Relaxed structures: Y4RhNi

Films of Y4RhNi were cut with (001), (010) or (110) faces. Each has the bulk's composition, and bare surfaces. Indices refer to the conventional cell of the ordered crystal (C2/c). The in-plane lattice was held at the bulk's, and all atoms relaxed.

The (010) surface of Y4RhNi (C2/c), 13.1 Å film, relaxed in r2SCAN:
24
Lattice="7.2055 0.0108 0 -0.962 6.257 0 0 0 24.2922" pbc="T T F"
Y 4.241 3.389 6.488
Y 1.522 6.007 6.488
Rh -0.722 4.693 7.537
Y 5.668 0.418 7.907
Y 1.056 2.721 7.907
Ni 3.362 1.57 8.513
Ni 2.881 4.698 8.559
Y 5.219 3.487 9.705
Y 0.543 5.909 9.705
Rh -0.241 1.564 10.816
Y 4.588 0.183 11.173
Y 2.137 2.956 11.173
Y 0.985 0.178 13.12
Y 5.74 2.962 13.12
Rh 3.362 1.57 13.476
Y 1.617 3.482 14.587
Y 4.146 5.914 14.587
Ni -0.722 4.693 15.733
Ni -0.241 1.564 15.779
Y 2.066 0.413 16.385
Y 4.659 2.726 16.385
Rh 2.881 4.698 16.755
Y 0.638 3.384 17.805
Y 5.124 6.013 17.805

The (010) surface of Y4RhNi (C2/c), 13.1 Å film, relaxed in PBEsol:
24
Lattice="7.165 0 0 -0.9658 6.129 0 0 0 24.2922" pbc="T T F"
Y 4.181 3.304 6.583
Y 1.535 5.889 6.583
Rh -0.724 4.597 7.564
Y 5.647 0.42 7.985
Y 1.035 2.645 7.985
Ni 2.858 4.597 8.645
Ni 3.341 1.532 8.654
Y 5.187 3.439 9.749
Y 0.529 5.755 9.749
Rh -0.241 1.532 10.793
Y 4.546 0.176 11.193
Y 2.136 2.889 11.193
Y 0.964 0.176 13.1
Y 5.718 2.889 13.1
Rh 3.341 1.532 13.499
Y 1.605 3.439 14.544
Y 4.112 5.755 14.544
Ni -0.241 1.532 15.639
Ni -0.724 4.597 15.647
Y 2.065 0.42 16.307
Y 4.618 2.645 16.307
Rh 2.858 4.597 16.728
Y 0.599 3.304 17.709
Y 5.118 5.889 17.709

The (010) surface of Y4RhNi (C2/c), 13.1 Å film, relaxed in r2SCAN+rVV10:
24
Lattice="7.1825 0.005 0 -0.9639 6.2219 0 0 0 24.2922" pbc="T T F"
Y 4.225 3.366 6.504
Y 1.511 5.972 6.504
Rh -0.723 4.666 7.559
Y 5.652 0.421 7.93
Y 1.048 2.695 7.93
Ni 3.35 1.558 8.551
Ni 2.868 4.669 8.58
Y 5.197 3.474 9.728
Y 0.54 5.864 9.728
Rh -0.241 1.555 10.806
Y 4.568 0.174 11.178
Y 2.133 2.942 11.178
Y 0.976 0.172 13.114
Y 5.724 2.944 13.114
Rh 3.35 1.558 13.486
Y 1.605 3.471 14.564
Y 4.131 5.866 14.564
Ni -0.241 1.555 15.742
Ni -0.723 4.666 15.712
Y 2.061 0.419 16.362
Y 4.639 2.697 16.362
Rh 2.868 4.669 16.733
Y 0.634 3.363 17.788
Y 5.103 5.975 17.788

The (110) surface of Y4RhNi (C2/c), 12.4 Å film, relaxed in r2SCAN:
24
Lattice="6.3304 -0.0113 0 -2.6098 7.5387 0 0 0 23.7347" pbc="T T F"
Y 4.46 3.083 6.57
Rh 5.29 0.208 6.771
Y 1.189 5.341 6.831
Y 1.288 1.623 7.15
Ni -0.237 3.573 8.549
Ni 2.57 3.568 8.514
Y 4.227 6.041 8.476
Y 4.381 0.886 9.109
Y 1.031 5.234 10.268
Y 1.16 1.774 10.727
Y 4.253 3.738 10.826
Rh 3.319 6.689 11.09
Rh 0.076 3.542 12.644
Y -0.857 6.493 12.908
Y 4.845 0.918 13.008
Y 2.364 4.997 13.467
Y 1.624 1.806 14.625
Ni 0.826 6.663 15.221
Ni 3.632 6.658 15.186
Y -0.832 4.19 15.259
Y 4.717 1.069 16.585
Y 2.206 4.89 16.903
Rh 0.715 2.484 16.963
Y -1.065 7.148 17.165

The (110) surface of Y4RhNi (C2/c), 12.4 Å film, relaxed in PBEsol:
24
Lattice="6.2046 0 0 -2.5447 7.4364 0 0 0 23.7347" pbc="T T F"
Y 4.358 3.038 6.594
Rh 5.123 0.205 6.818
Y 1.136 5.24 6.89
Y 1.275 1.547 7.167
Y 4.127 5.949 8.498
Ni -0.235 3.442 8.598
Ni 2.503 3.491 8.558
Y 4.28 0.885 9.154
Y 0.995 5.161 10.285
Y 1.134 1.729 10.726
Y 4.15 3.699 10.842
Rh 3.267 6.601 11.1
Rh 0.079 3.503 12.634
Y -0.805 6.406 12.892
Y 4.756 0.939 13.009
Y 2.351 4.943 13.45
Y 1.611 1.783 14.581
Ni 3.581 6.662 15.136
Y -0.782 4.155 15.237
Ni 0.842 6.613 15.177
Y 4.615 1.121 16.568
Y 2.21 4.864 16.845
Rh 0.768 2.463 16.917
Y -1.012 7.067 17.14

The (110) surface of Y4RhNi (C2/c), 12.4 Å film, relaxed in r2SCAN+rVV10:
24
Lattice="6.2961 -0.0077 0 -2.5915 7.4983 0 0 0 23.7347" pbc="T T F"
Y 4.441 3.067 6.564
Rh 5.25 0.211 6.787
Y 1.177 5.313 6.839
Y 1.301 1.594 7.147
Ni 2.558 3.54 8.525
Y 4.203 6.003 8.487
Ni -0.239 3.525 8.565
Y 4.352 0.891 9.126
Y 1.017 5.205 10.267
Y 1.156 1.754 10.72
Y 4.218 3.718 10.842
Rh 3.301 6.653 11.097
Rh 0.081 3.527 12.637
Y -0.835 6.462 12.893
Y 4.818 0.927 13.015
Y 2.365 4.975 13.468
Y 1.622 1.791 14.609
Y -0.821 4.177 15.248
Ni 0.824 6.64 15.21
Ni 3.622 6.655 15.17
Y 4.673 1.088 16.587
Rh 0.724 2.471 16.948
Y 2.206 4.867 16.896
Y -1.058 7.112 17.17
